Sc4Sb3Se (Pmm2)

The starting structure is a calculated one from the Open Quantum Materials Database.

Structure relaxed by r2SCAN in the program VASP. Relaxed separately: PBEsol (VASP) and the machine-learned potential PET-OMat-S.

Computing times, on virtual CPUs of a shared AMD EPYC server
Method | k-points | One run
r2SCAN (VASP) | 9×5×5 | not given
r2SCAN (GPAW) | 9×5×5 | 6.7 min on 8 CPUs
PBEsol (VASP) | 9×5×5 | not given
mBEEF (VASP) | 9×5×5 | not given
PET-OMat-S | n/a | under 1 s on 1 CPU
One run is the wall time to compute the 8-atom cell from scratch, at fixed geometry with those k-points, plus any analysis of its bands, orbitals and charges, which differs between methods.

The density of states is a broadened average over interpolated bands, and can be 20% or more from the value at the Fermi level itself.

Property | r2SCAN | PBEsol | PET-OMat-S
Formation energy (eV/atom) | −1.291 | −1.134 | −1.084
Volume per atom (Å³) | 24.85 | 23.89 | 24.96
Bulk modulus (GPa) | n/a | n/a | 63
Density of states at E_F (states/eV per atom) | 0.40 | 0.43 | n/a

It has no band gap in r2SCAN, and the states at the Fermi level are mainly Sc d.

At 0 K, PET-OMat-S finds no imaginary vibration in a supercell of 32 atoms.

The crystal is orthorhombic (Pmm2). Its primitive cell in extended XYZ format, in Å:
8
Lattice="4.0943 0 0 0 6.8303 0 0 0 7.1101" pbc="T T T"
Sc 0 1.732 7.101
Sc 0 5.099 7.101
Sc 2.047 1.723 3.474
Sc 2.047 5.107 3.474
Se 2.047 3.415 1.146
Sb 0 0 2.323
Sb 0 3.415 4.706
Sb 2.047 0 5.884